Tetragonal Mg2Sc2Au3Zn from first principles

The starting structure is a calculated one from the Open Quantum Materials Database.

How was it computed?
The DFT code relaxed the cell in r2SCAN, with the DFT code's soft PAW datasets, plane waves to 500 eV, Gaussian smearing of 0.1 eV. A copy was also relaxed with PBEsol.

Computing times, on virtual CPUs of a shared AMD EPYC server
Method | k-points | One run
r2SCAN | 8×8×6 | 1.7 min on 1 CPU
PBEsol | 8×8×6 | 61 s on 1 CPU
r2SCAN+SOC | 8×8×6 | 2.1 min on 2 CPUs
HSE06 | 7×7×5 | 64 s on 6 CPUs
HSE12s | 7×7×5 | 84 s on 6 CPUs
One run is the wall time to compute the 8-atom cell from scratch, at fixed geometry with those k-points, plus any analysis of its bands, orbitals and charges, which differs between methods.

The resistivity is only the part that phonons cause in a perfect, ordered crystal, by the Boltzmann equation with harmonic phonons and no thermal expansion. In tests, half of 74 compounds measured 1.1 to 2 times r2SCAN's value, or 1.2 to 2.1 times PBEsol's, in part from their defects. A quarter measured more, carbides often several times as much, and a few about a third less than was computed. Spin-orbit coupling is left out, and can matter with Au: in tests with Ta, W, Re, Ir and Pt, leaving it out put the resistivity 4 to 36% low. The mean over directions is the inverse of the mean conductivity, and is near a polycrystal's value.

Where are the atoms?
data_Mg2Sc2Au3Zn
_symmetry_space_group_name_H-M 'P-4m2'
_symmetry_Int_Tables_number 115
_cell_length_a 4.676
_cell_length_b 4.676
_cell_length_c 6.64
_cell_angle_alpha 90
_cell_angle_beta 90
_cell_angle_gamma 90
loop_
_atom_site_label
_atom_site_fract_x
_atom_site_fract_y
_atom_site_fract_z
Mg1 0.5 0 0.2508
Sc1 0 0.5 0.2495
Zn1 0 0 0.5
Au1 0 0 0
Au2 0.5 0.5 0
Au3 0.5 0.5 0.5

What does the calculation predict?
Property | r2SCAN | PBEsol
Formation energy (eV/atom) | −0.682 | −0.657
Volume per atom (Å³) | 18.15 | 17.80
Resistivity from phonons at 300 K (mean over directions), in μΩ cm | 17.9 | 17.9
Bulk modulus (GPa) | n/a | 99

It has no band gap in r2SCAN. It has none in HSE06 or HSE12s either.

What is known of its stability?
At 0 K, r2SCAN finds no imaginary vibration in a supercell of 144 atoms.